YNiF5 (C2/c)

The starting structure is a calculated one from the Alexandria database (agm005737800).

How was it computed?
HSE06: hybrid DFT (our DFT code), gave the structure
r2SCAN: meta-GGA DFT (our DFT code), relaxed for itself
LDA+U: local-orbital DFT (SIESTA; U = 4.5 eV on Ni 3d), at the HSE06 geometry

Computing times, on virtual CPUs of a shared AMD EPYC server
Method | k-points | One run
HSE06 (our DFT code) | 5×5×4 | 97 s on 6 CPUs
HSE06 (VASP) | 3×3×2 | not given
r2SCAN (our DFT code) | 5×5×4 | 2.4 min on 2 CPUs
LDA+U (SIESTA) | 5×5×4 | not given
r2SCAN+rVV10 (our DFT code) | 5×5×4 | 75 s on 1 CPU
r2SCAN-L (VASP) | 5×5×4 | not given
PBEsol+DMFT (w2dynamics) | 6×6×6 | not given
One run is the wall time to compute the 14-atom cell from scratch, at fixed geometry with those k-points, plus any analysis of its bands, orbitals and charges, which differs between methods. Semilocal runs correct the energies, forces and stresses of HSE06 (VASP) for a coarse k-mesh, and a single run's time leaves them out. DMFT's k-points and times are for primitive cells, which can have fewer atoms, and one run covers its bands and all the iterations of its loop.

Bulk YNiF5 was computed with parallel spins. At its relaxed geometry under PBEsol, the lower of two antiparallel starts ends about 25 meV per magnetic atom lower, so the moment, gap and stability given are not the ground state's.

What does the calculation predict?
Property | HSE06 | r2SCAN | LDA+U
Band gap (eV) | 6.03 | 3.02 | 3.66
Formation energy (eV/atom) | −3.514 | −3.464 | n/a
Spin moment per atom (μB) | 0.29 | 0.29 | 0.29
Volume per atom (Å³) | 14.36 | 14.21 | n/a

PBEsol in our DFT code disagrees on the band gap, giving 1.07 eV. BEEF-vdW typically makes a semiconductor's gap 0.9 eV too narrow. BEEF-vdW in the program VASP disagrees on the band gap, giving 1.51 eV. Dynamical mean-field theory (PBEsol+DMFT in w2dynamics; U = 8.9 eV and J = 0.93 eV on Ni d; a static U of 12 eV on F p) describes the paramagnet at 600 K. Such results depend on U and J, and a gap is typically 0.6 eV off. The paramagnet is an insulator, whose states are 90% Ni d just below the gap and 94% just above. It has a gap of about 7.3 eV and unscreened d moments of up to 1.9 μB.

What is known of its stability?
At 0 K, PBEsol in our DFT code finds no imaginary vibration at the zone centre, though the machine-learned potential PET-OMat-S finds it unstable, with imaginary vibration at the zone centre (down to 53i cm⁻¹).

Where are the atoms?
Monoclinic, C2/c (No. 15), with a = 8.958 Å, b = 6.561 Å, c = 7.529 Å, β = 114.7°
F 4e (0, 0.104, 1/4), 8f (0.491, 0.189, 0.035), 8f (0.240, 0.025, 0.624)
Ni 4a (0, 0, 0)
Y 4e (0, 0.446, 1/4)

Y has 7 F at 2.12 to 2.35 Å; Ni has 6 F at 1.96 to 2.06 Å.